K2ZnMn2O6 (C2221)

The starting structure is that of K2ZnGe2O6 (C2221), with Ge replaced by Mn.

VASP relaxed the atoms and the lattice in PBE+U, with PBE PAW potentials (O, K_sv, Mn_pv, Zn), a 520 eV cutoff, Gaussian smearing of 0.05 eV, U = 3.9 eV on Mn d and 4×4×2 k-points along the computed cell's own vectors. r2SCAN was run once at that geometry, with no U, from the same starting spins. The spins are collinear and spin–orbit coupling is left out, so no moment has an orbital part. An atom's moment is the part within a sphere round it, so the atoms' moments needn't add up to the cell's. In a test, such moments on V to Ni lay typically 0.2 to 0.4 μB from measured ordered moments. In a test, a search of spin orders like the one below ended with antiparallel spins for three in four known antiferromagnets, and with parallel ones for seven in eight ferromagnets.

Computing times, on virtual CPUs of a shared Intel Xeon server
Method | k-points | Work | Runs | Total CPU time
PBE+U (VASP) | 4×4×2 | 1 cell of 22 atoms, relaxed | 7 | 3.6 h
r2SCAN (VASP) | 4×4×2 | 1 cell of 22 atoms, fixed geometry | 1 | 68 min
A total includes any relaxation, mostly from another method's geometry, and further runs for band edges, spin states, other properties or references, whose cells and meshes can differ.

The PBE+U formation energy is against the pure elements, each relaxed by the same method but with no U on Mn. It includes the fitted corrections of Wang et al. (2021) that the Materials Project uses: −0.687 eV for each O and −1.668 eV for each Mn. In a test on known compounds, such values lay typically 0.05 eV per atom from measured enthalpies, and over 0.18 in one case of ten. It doesn't show whether the crystal is stable against other compounds.

The crystal is orthorhombic (C2221). Its 22-atom cell in POSCAR format:
K2ZnMn2O6
1.0
3.2315 -4.9134 0
3.2315 4.9134 0
0 0 11.5151
O K Mn Zn
12 4 4 2
Direct
0.5865 0.9762 0.322
0.5192 0.6979 0.6148
0.6979 0.5192 0.3852
0.4135 0.0238 0.822
0.9641 0.9641 0.5
0.4808 0.3021 0.1148
0.0308 0.9692 0.25
0.3021 0.4808 0.8852
0.0359 0.0359 0
0.9692 0.0308 0.75
0.0238 0.4135 0.178
0.9762 0.5865 0.678
0.8061 0.4529 0.9273
0.5471 0.1939 0.5727
0.1939 0.5471 0.4273
0.4529 0.8061 0.0727
0.8002 0.8472 0.3625
0.1528 0.1998 0.1375
0.1998 0.1528 0.8625
0.8472 0.8002 0.6375
0.6895 0.3105 0.25
0.3105 0.6895 0.75

Spin moments in μB, in the same order of atoms:
PBE+U: −0.08 −0.03 −0.03 −0.08 −0.11 −0.03 −0.11 −0.03 −0.11 −0.11 −0.08 −0.08 0.00 0.00 0.00 0.00 3.12 3.12 3.12 3.12 0.02 0.02
r2SCAN: 0.00 0.04 0.04 0.00 −0.04 0.04 −0.04 0.04 −0.04 −0.04 0.00 0.00 0.00 0.00 0.00 0.00 2.85 2.85 2.85 2.85 0.03 0.03

Net spin moment of the 22-atom cell: PBE+U gives 12.00 μB, r2SCAN gives 12.00 μB
Formation energy: PBE+U gives −1.737 eV/atom
Volume: PBE+U gives 16.62 Å³ per atom

In PBE+U the state given has parallel spins, and a gap at the computed k-points. Its spins started with sizes of 5 μB on Mn. The crystal was first relaxed from a start with parallel spins, and two other patterns of signs were then tried at that geometry. The first state is the one given. The nearest other had antiparallel spins that cancel, and lay 77 meV per atom of Mn above it. An order that wasn't tried may lie lower. The relaxation kept the symmetry of the atoms and their starting spins. Any distortions of under 0.02 Å were then averaged out.